Relaxed structures: GaS

In GaS, one Ga atom in 14 was replaced by Ca or Zr. All runs used one cell of 28 atoms, in which the atoms and the lattice relaxed.

Ca substituting for Ga in GaS (R-3m), 1 in 14, relaxed in r2SCAN+D3(BJ):
{"group": "R3", "cell": {"a": 9.648, "c": 24.209}, "sites": [["Ca", "3a", 0, 0, 0.8471], ["Ga", "3a", 0, 0, 0.6636], ["Ga", "9b", 0.0409, 0.8079, 0.4267], ["Ga", "9b", 0.0428, 0.807, 0.3262], ["Ga", "9b", 0.1316, 0.4182, 0.6629], ["Ga", "9b", 0.1384, 0.4312, 0.7625], ["S", "3a", 0, 0, 0.4692], ["S", "3a", 0, 0, 0.9593], ["S", "9b", 0.0384, 0.8045, 0.1373], ["S", "9b", 0.0504, 0.8083, 0.6175], ["S", "9b", 0.1199, 0.394, 0.4716], ["S", "9b", 0.1407, 0.4301, 0.9488]]}

Ca substituting for Ga in GaS (R-3m), 1 in 14, relaxed in rVV10 (doubtful: it relaxed to a cell whose proportions differ from the given one's by over 8%):
{"group": "R3", "cell": {"a": 9.909, "c": 22.999}, "sites": [["Ca", "3a", 0, 0, 0.1726], ["Ga", "3a", 0, 0, 0.324], ["Ga", "9b", 0.0352, 0.2309, 0.902], ["Ga", "9b", 0.0476, 0.2456, 0.0089], ["Ga", "9b", 0.1394, 0.7097, 0.3438], ["Ga", "9b", 0.1435, 0.7079, 0.2364], ["S", "3a", 0, 0, 0.0507], ["S", "3a", 0, 0, 0.5242], ["S", "9b", 0.044, 0.2358, 0.7229], ["S", "9b", 0.0455, 0.4393, 0.8531], ["S", "9b", 0.1348, 0.7006, 0.5244], ["S", "9b", 0.1453, 0.7146, 0.0513]]}

Ca substituting for Ga in GaS (R-3m), 1 in 14, relaxed in r2SCAN+D3(BJ)-ATM:
{"group": "R3", "cell": {"a": 9.65, "c": 24.432}, "sites": [["Ca", "3a", 0, 0, 0.4374], ["Ga", "3a", 0, 0, 0.6227], ["Ga", "9b", 0.0411, 0.2359, 0.1902], ["Ga", "9b", 0.0468, 0.2483, 0.289], ["Ga", "9b", 0.1403, 0.7095, 0.6256], ["Ga", "9b", 0.1412, 0.708, 0.526], ["S", "3a", 0, 0, 0.3259], ["S", "3a", 0, 0, 0.8173], ["S", "9b", 0.044, 0.2366, 0.0027], ["S", "9b", 0.0587, 0.2705, 0.4818], ["S", "9b", 0.1381, 0.7056, 0.8158], ["S", "9b", 0.1411, 0.7172, 0.3344]]}

Zr substituting for Ga in GaS (R-3m), 1 in 14, spin-polarized, relaxed in r2SCAN+D3(BJ):
{"group": "R3", "cell": {"a": 9.622, "c": 22.573}, "sites": [["Ga", "3a", 0, 0, 0.681], ["Ga", "9b", 0.0406, 0.8105, 0.4315], ["Ga", "9b", 0.0465, 0.8083, 0.3247], ["Ga", "9b", 0.1417, 0.4276, 0.6551], ["Ga", "9b", 0.1437, 0.4404, 0.7628], ["S", "3a", 0, 0, 0.48], ["S", "3a", 0, 0, 0.9377], ["S", "9b", 0.0369, 0.8035, 0.1442], ["S", "9b", 0.0449, 0.8163, 0.618], ["S", "9b", 0.1101, 0.3894, 0.4828], ["S", "9b", 0.144, 0.431, 0.9449], ["Zr", "3a", 0, 0, 0.8093]]}

Zr substituting for Ga in GaS (R-3m), 1 in 14, spin-polarized, relaxed in rVV10:
{"group": "R3", "cell": {"a": 9.829, "c": 22.704}, "sites": [["Ga", "3a", 0, 0, 0.3971], ["Ga", "9b", 0.0392, 0.8099, 0.1461], ["Ga", "9b", 0.0459, 0.8074, 0.0379], ["Ga", "9b", 0.1414, 0.4258, 0.3685], ["Ga", "9b", 0.1453, 0.4405, 0.4776], ["S", "3a", 0, 0, 0.1955], ["S", "3a", 0, 0, 0.6504], ["S", "9b", 0.0386, 0.8045, 0.8599], ["S", "9b", 0.0441, 0.816, 0.331], ["S", "9b", 0.1131, 0.3927, 0.1973], ["S", "9b", 0.1433, 0.4312, 0.658], ["Zr", "3a", 0, 0, 0.5279]]}

Zr substituting for Ga in GaS (R-3m), 1 in 14, spin-polarized, relaxed in r2SCAN+D3(BJ)-ATM:
{"group": "R3", "cell": {"a": 9.632, "c": 22.645}, "sites": [["Ga", "3a", 0, 0, 0.6811], ["Ga", "9b", 0.0406, 0.8106, 0.4314], ["Ga", "9b", 0.0466, 0.8083, 0.3248], ["Ga", "9b", 0.1418, 0.4278, 0.6552], ["Ga", "9b", 0.1437, 0.4404, 0.7627], ["S", "3a", 0, 0, 0.4797], ["S", "3a", 0, 0, 0.9379], ["S", "9b", 0.037, 0.8035, 0.1439], ["S", "9b", 0.0449, 0.8163, 0.6183], ["S", "9b", 0.1102, 0.3896, 0.4825], ["S", "9b", 0.144, 0.431, 0.9452], ["Zr", "3a", 0, 0, 0.809]]}
